Relaxed structures: Fe6Ga

Films of Fe6Ga were cut with (0001) or (10-11) faces. Each has the bulk's composition, and bare surfaces. Indices refer to the conventional cell of the ordered crystal (R-3m). On the cubic axes of the simpler crystal in which Fe and Ga aren't told apart, (0001) is of the type {111} and (10-11) is of the type {433}. The in-plane lattice was held at the bulk's, and all atoms relaxed.

Fe6Ga (R-3m), spin-polarized, relaxed in PBEsol:
{"group": "R-3m", "cell": {"a": 3.989, "c": 17.096}, "sites": [["Fe", "6c", 0, 0, 0.1458], ["Fe", "6c", 0, 0, 0.2822], ["Fe", "6c", 0, 0, 0.4276], ["Ga", "3a", 0, 0, 0]]}

The (0001) surface of Fe6Ga (R-3m), 11.4 Å film, spin-polarized, relaxed in r2SCAN:
14
Lattice="4.0745 0 0 -2.0373 3.5286 0 0 0 23.684" pbc="T T F"
Fe 0 2.352 6.478
Fe 2.037 1.176 7.359
Fe 0 0 7.879
Ga 0 2.352 8.958
Fe 2.037 1.176 9.823
Fe 0 0 10.578
Fe 0 2.352 11.45
Fe 2.037 1.176 12.234
Fe 0 0 13.106
Fe 0 2.352 13.861
Ga 2.037 1.176 14.726
Fe 0 0 15.805
Fe 0 2.352 16.325
Fe 2.037 1.176 17.206

The (0001) surface of Fe6Ga (R-3m), 11.4 Å film, spin-polarized, relaxed in PBEsol:
14
Lattice="3.9887 0 0 -1.9944 3.4543 0 0 0 23.684" pbc="T T F"
Fe 0 2.303 6.567
Fe 1.994 1.151 7.442
Fe 0 0 7.909
Ga 0 2.303 9.005
Fe 1.994 1.151 9.875
Fe 0 0 10.588
Fe 0 2.303 11.461
Fe 1.994 1.151 12.223
Fe 0 0 13.096
Fe 0 2.303 13.809
Ga 1.994 1.151 14.679
Fe 0 0 15.775
Fe 0 2.303 16.242
Fe 1.994 1.151 17.117

The (10-11) surface of Fe6Ga (R-3m), 10.2 Å film, spin-polarized, relaxed in r2SCAN:
21
Lattice="4.0745 0 0 -2.0373 5.9219 0 0 0 22.6677" pbc="T T F"
Fe 2.037 3.848 6.577
Fe 0 0.604 6.929
Fe 0 2.865 7.543
Ga 0 5.282 7.724
Fe 2.037 1.784 8.289
Fe 2.037 4.198 8.861
Fe 0 0.726 9.33
Fe 0 3.17 9.904
Fe 0 5.629 10.312
Fe 2.037 2.058 10.825
Ga 2.037 4.528 11.334
Fe 0 1.077 11.843
Fe 0 3.428 12.356
Fe 0 5.887 12.764
Fe 2.037 2.409 13.338
Fe 2.037 4.859 13.807
Fe 0 1.351 14.379
Ga 0 3.775 14.944
Fe 2.037 0.27 15.124
Fe 2.037 2.531 15.738
Fe 2.037 5.209 16.091

The (10-11) surface of Fe6Ga (R-3m), 10.2 Å film, spin-polarized, relaxed in PBEsol:
21
Lattice="3.9887 0 0 -1.9944 5.8139 0 0 0 22.6677" pbc="T T F"
Fe 1.994 3.658 6.693
Fe 0 0.539 7.036
Fe 0 2.743 7.613
Ga 0 5.128 7.772
Fe 1.994 1.706 8.327
Fe 1.994 4.101 8.906
Fe 0 0.689 9.399
Fe 0 3.099 9.934
Fe 0 5.522 10.326
Fe 1.994 2.003 10.835
Ga 1.994 4.446 11.334
Fe 0 1.075 11.832
Fe 0 3.37 12.341
Fe 0 5.792 12.734
Fe 1.994 2.388 13.269
Fe 1.994 4.79 13.761
Fe 0 1.372 14.341
Ga 0 3.763 14.896
Fe 1.994 0.335 15.055
Fe 1.994 2.539 15.632
Fe 1.994 5.234 15.975
